Relaxed structures: MgCd2SeTe2

In MgCd2SeTe2, one Te atom in 8 (next to 4 Cd) was replaced by As, I or Bi. All runs used one cell of 24 atoms, in which the atoms and the lattice relaxed.

MgCd2SeTe2 (P3m1), relaxed in r2SCAN (VASP):
{"group": "P3m1", "cell": {"a": 4.499, "c": 11.04}, "sites": [["Cd", "1b", "1/3", "2/3", 0.3321], ["Cd", "1c", "2/3", "1/3", 0.6838], ["Mg", "1a", 0, 0, 0.9832], ["Se", "1c", "2/3", "1/3", 0.9256], ["Te", "1a", 0, 0, 0.2368], ["Te", "1b", "1/3", "2/3", 0.5885]]}

As substituting for Te (next to 4 Cd) in MgCd2SeTe2 (P3m1), 1 in 8, spin-polarized, relaxed in r2SCAN (VASP):
{"group": "P3m1", "cell": {"a": 8.883, "c": 11.07}, "sites": [["As", "1a", 0, 0, 0.4125], ["Cd", "1a", 0, 0, 0.6452], ["Cd", "1c", "2/3", "1/3", 0.318], ["Cd", "3d", 0.1548, 0.3096, 0.3191], ["Cd", "3d", 0.5008, 0.0015, 0.6663], ["Mg", "1b", "1/3", "2/3", 0.0208], ["Mg", "3d", 0.3323, 0.1661, 0.0164], ["Se", "1c", "2/3", "1/3", 0.076], ["Se", "3d", 0.1663, 0.3326, 0.0774], ["Te", "1b", "1/3", "2/3", 0.7664], ["Te", "3d", 0.0046, 0.5023, 0.4117], ["Te", "3d", 0.3275, 0.1637, 0.7627]]}

As substituting for Te (next to 4 Cd) in MgCd2SeTe2 (P3m1), 1 in 8, spin-polarized, relaxed in PBEsol (VASP):
{"group": "P3m1", "cell": {"a": 8.834, "c": 10.965}, "sites": [["As", "1a", 0, 0, 0.4123], ["Cd", "1a", 0, 0, 0.6456], ["Cd", "1c", "2/3", "1/3", 0.3195], ["Cd", "3d", 0.1551, 0.3101, 0.3196], ["Cd", "3d", 0.5008, 0.0017, 0.6659], ["Mg", "1b", "1/3", "2/3", 0.0209], ["Mg", "3d", 0.3325, 0.1663, 0.0172], ["Se", "1c", "2/3", "1/3", 0.0771], ["Se", "3d", 0.1664, 0.3328, 0.0777], ["Te", "1b", "1/3", "2/3", 0.7648], ["Te", "3d", 0.0051, 0.5025, 0.4114], ["Te", "3d", 0.3275, 0.1637, 0.7615]]}

I substituting for Te (next to 4 Cd) in MgCd2SeTe2 (P3m1), 1 in 8, relaxed in r2SCAN (VASP):
{"group": "P3m1", "cell": {"a": 9.019, "c": 11.257}, "sites": [["Cd", "1a", 0, 0, 0.6938], ["Cd", "1c", "2/3", "1/3", 0.3105], ["Cd", "3d", 0.0029, 0.5014, 0.6668], ["Cd", "3d", 0.1767, 0.3533, 0.3077], ["I", "1a", 0, 0, 0.4198], ["Mg", "1b", "1/3", "2/3", 0.0133], ["Mg", "3d", 0.3352, 0.1676, 0.0162], ["Se", "1c", "2/3", "1/3", 0.0745], ["Se", "3d", 0.1663, 0.3326, 0.0722], ["Te", "1b", "1/3", "2/3", 0.7634], ["Te", "3d", 0.3401, 0.17, 0.7654], ["Te", "3d", 0.5018, 0.0037, 0.4133]]}

I substituting for Te (next to 4 Cd) in MgCd2SeTe2 (P3m1), 1 in 8, relaxed in PBEsol (VASP):
{"group": "P3m1", "cell": {"a": 8.983, "c": 11.103}, "sites": [["Cd", "1a", 0, 0, 0.6909], ["Cd", "1c", "2/3", "1/3", 0.3101], ["Cd", "3d", 0.0028, 0.5014, 0.6674], ["Cd", "3d", 0.1766, 0.3532, 0.3095], ["I", "1a", 0, 0, 0.4171], ["Mg", "1b", "1/3", "2/3", 0.0154], ["Mg", "3d", 0.3348, 0.1674, 0.0176], ["Se", "1c", "2/3", "1/3", 0.0731], ["Se", "3d", 0.1663, 0.3325, 0.073], ["Te", "1b", "1/3", "2/3", 0.7621], ["Te", "3d", 0.3394, 0.1697, 0.7632], ["Te", "3d", 0.5022, 0.0044, 0.413]]}

Bi substituting for Te (next to 4 Cd) in MgCd2SeTe2 (P3m1), 1 in 8, spin-polarized, relaxed in r2SCAN (VASP):
{"group": "P3m1", "cell": {"a": 8.952, "c": 11.183}, "sites": [["Bi", "1a", 0, 0, 0.4224], ["Cd", "1a", 0, 0, 0.676], ["Cd", "1c", "2/3", "1/3", 0.319], ["Cd", "3d", 0.1647, 0.3295, 0.3098], ["Cd", "3d", 0.5004, 0.0008, 0.6661], ["Mg", "1b", "1/3", "2/3", 0.0116], ["Mg", "3d", 0.3355, 0.1677, 0.0171], ["Se", "1c", "2/3", "1/3", 0.08], ["Se", "3d", 0.1675, 0.335, 0.0716], ["Te", "1b", "1/3", "2/3", 0.7609], ["Te", "3d", 0.0025, 0.5013, 0.4119], ["Te", "3d", 0.337, 0.1685, 0.7669]]}

Bi substituting for Te (next to 4 Cd) in MgCd2SeTe2 (P3m1), 1 in 8, spin-polarized, relaxed in PBEsol (VASP):
{"group": "P3m1", "cell": {"a": 8.9, "c": 11.071}, "sites": [["Bi", "1a", 0, 0, 0.4229], ["Cd", "1a", 0, 0, 0.6771], ["Cd", "1c", "2/3", "1/3", 0.321], ["Cd", "3d", 0.1643, 0.3287, 0.3102], ["Cd", "3d", 0.5003, 0.0006, 0.6653], ["Mg", "1b", "1/3", "2/3", 0.0119], ["Mg", "3d", 0.3358, 0.1679, 0.0181], ["Se", "1c", "2/3", "1/3", 0.0814], ["Se", "3d", 0.1675, 0.335, 0.0715], ["Te", "1b", "1/3", "2/3", 0.7593], ["Te", "3d", 0.0032, 0.5016, 0.4114], ["Te", "3d", 0.3376, 0.1688, 0.7656]]}
